Relaxed structures: MgCd3SSe3

Films of MgCd3SSe3 with (11-20) faces were cut to different thicknesses. Each has the bulk's composition, and bare surfaces. Indices refer to the conventional cell of the ordered crystal (R3m). The in-plane lattice was held at the bulk's, and all atoms relaxed.

The (11-20) surface of MgCd3SSe3 (R3m), 4.2 Å film, relaxed in PBEsol (VASP):
16
Lattice="14.0301 0 0 -1.2783 7.2228 0 0 0 15.1176" pbc="T T F"
Se 5.653 1.988 6.214
Se 1.767 3.772 6.236
Se 12.043 5.782 6.306
S 9.465 0.251 6.427
Cd 3.283 1.916 7.233
Cd 7.142 0.148 7.259
Mg -0.544 3.955 7.258
Cd 9.65 5.662 7.251
Mg 0.095 0.344 7.86
Cd 10.29 2.051 7.866
Cd 6.503 3.76 7.858
Cd 2.643 5.527 7.884
S 8.826 3.863 8.69
Se 12.682 2.17 8.811
Se 2.406 0.161 8.882
Se 5.014 5.599 8.903

The (11-20) surface of MgCd3SSe3 (R3m), 6.4 Å film, relaxed in PBEsol (VASP):
24
Lattice="14.0301 0 0 -1.2783 7.2228 0 0 0 17.2351" pbc="T T F"
Se 5.793 2.277 6.269
Se 1.845 4.067 6.272
Se 12.119 5.859 6.388
S 9.567 0.394 6.452
Cd 7.157 0.2 6.908
Cd 3.307 2.041 6.874
Mg -0.58 3.786 6.864
Cd 9.634 5.625 6.975
Se 2.442 0.305 8.618
Cd 10.073 1.618 8.618
Se 12.702 2.11 8.618
Cd 6.346 3.369 8.618
S 8.859 3.883 8.618
Cd 2.372 5.155 8.618
Se 5.001 5.668 8.618
Mg 12.648 7.041 8.618
Cd 7.157 0.2 10.327
Cd 9.634 5.625 10.26
Cd 3.307 2.041 10.361
Mg -0.58 3.786 10.371
S 9.567 0.394 10.783
Se 12.119 5.859 10.847
Se 5.793 2.277 10.966
Se 1.845 4.067 10.963

The (11-20) surface of MgCd3SSe3 (R3m), 8.5 Å film, relaxed in PBEsol (VASP):
32
Lattice="14.0301 0 0 -1.2783 7.2228 0 0 0 19.3527" pbc="T T F"
Se 5.771 2.235 6.184
Se 1.835 4.037 6.207
Se 12.103 5.854 6.342
S 9.574 0.383 6.46
Cd 7.181 0.26 7.036
Cd 3.324 2.084 6.985
Mg -0.541 3.877 7.039
Cd 9.667 5.665 7.129
Cd 6.393 3.475 8.393
Cd 2.47 5.286 8.399
Cd 10.112 1.7 8.51
Mg 12.673 7.139 8.454
Se 2.452 0.35 8.7
Se 12.72 2.17 8.742
S 8.877 3.925 8.719
Se 5.058 5.73 8.732
S 9.516 0.314 10.633
Se 5.697 2.119 10.621
Se 12.081 5.781 10.61
Se 1.813 3.961 10.653
Cd 9.473 5.311 10.843
Mg 13.312 3.528 10.899
Cd 3.11 1.674 10.954
Cd 5.753 7.087 10.96
Cd 10.306 2.054 12.224
Mg 0.098 0.265 12.314
Cd 6.542 3.871 12.317
Cd 2.684 5.696 12.368
S 8.935 3.994 12.893
Se 12.742 2.243 13.01
Se 2.474 0.426 13.146
Se 5.132 5.846 13.169

The (11-20) surface of MgCd3SSe3 (R3m), 10.6 Å film, relaxed in PBEsol (VASP):
40
Lattice="14.0301 0 0 -1.2783 7.2228 0 0 0 21.4702" pbc="T T F"
Se 5.809 2.314 6.203
Se 1.854 4.096 6.213
Se 12.127 5.897 6.393
S 9.609 0.431 6.497
Cd 3.343 2.122 6.905
Cd 7.201 0.3 6.957
Mg -0.536 3.876 6.963
Cd 9.677 5.685 7.107
Cd 6.397 3.47 8.483
Cd 2.45 5.278 8.47
Se 2.457 0.365 8.589
Cd 10.112 1.686 8.611
Se 5.051 5.737 8.603
Mg 12.673 7.129 8.556
Se 12.72 2.168 8.652
S 8.889 3.93 8.686
S 9.542 0.353 10.735
Cd 3.147 1.724 10.735
Se 5.748 2.193 10.735
Mg 13.31 3.537 10.735
Se 1.816 4.013 10.735
Cd 9.469 5.32 10.735
Se 12.09 5.82 10.735
Cd 5.759 7.11 10.735
Se 12.72 2.168 12.818
S 8.889 3.93 12.784
Se 2.457 0.365 12.882
Cd 10.112 1.686 12.859
Se 5.051 5.737 12.867
Mg 12.673 7.129 12.914
Cd 6.397 3.47 12.987
Cd 2.45 5.278 13
Cd 9.677 5.685 14.363
Cd 7.201 0.3 14.513
Mg -0.536 3.876 14.507
Cd 3.343 2.122 14.565
S 9.609 0.431 14.973
Se 12.127 5.897 15.077
Se 5.809 2.314 15.268
Se 1.854 4.096 15.257
